Relaxed structures: RbI

Hydrostatic pressure was applied to RbI. The atoms and the lattice relaxed at each pressure.

RbI (Fm-3m), at 1.5 GPa, relaxed in PBEsol (Quantum ESPRESSO):
{"group": "Fm-3m", "cell": {"a": 7.044}, "sites": [["I", "4b", 0, 0, 0.5], ["Rb", "4a", 0, 0, 0]]}

RbI (Fm-3m), at 1.5 GPa, relaxed in rSCAN (GPAW):
{"group": "Fm-3m", "cell": {"a": 7.146}, "sites": [["I", "4b", 0, 0, 0.5], ["Rb", "4a", 0, 0, 0]]}

RbI (Fm-3m), at 3 GPa, relaxed in r2SCAN (VASP):
{"group": "Fm-3m", "cell": {"a": 6.985}, "sites": [["I", "4b", 0, 0, 0.5], ["Rb", "4a", 0, 0, 0]]}

RbI (Fm-3m), at 3 GPa, relaxed in PBEsol (Quantum ESPRESSO):
{"group": "Fm-3m", "cell": {"a": 6.883}, "sites": [["I", "4b", 0, 0, 0.5], ["Rb", "4a", 0, 0, 0]]}

RbI (Fm-3m), at 3 GPa, relaxed in rSCAN (GPAW):
{"group": "Fm-3m", "cell": {"a": 6.979}, "sites": [["I", "4b", 0, 0, 0.5], ["Rb", "4a", 0, 0, 0]]}

RbI (Fm-3m), at 4.5 GPa, relaxed in r2SCAN (VASP):
{"group": "Fm-3m", "cell": {"a": 6.861}, "sites": [["I", "4b", 0, 0, 0.5], ["Rb", "4a", 0, 0, 0]]}

RbI (Fm-3m), at 4.5 GPa, relaxed in PBEsol (Quantum ESPRESSO):
{"group": "Fm-3m", "cell": {"a": 6.761}, "sites": [["I", "4b", 0, 0, 0.5], ["Rb", "4a", 0, 0, 0]]}

RbI (Fm-3m), at 4.5 GPa, relaxed in rSCAN (GPAW):
{"group": "Fm-3m", "cell": {"a": 6.854}, "sites": [["I", "4b", 0, 0, 0.5], ["Rb", "4a", 0, 0, 0]]}
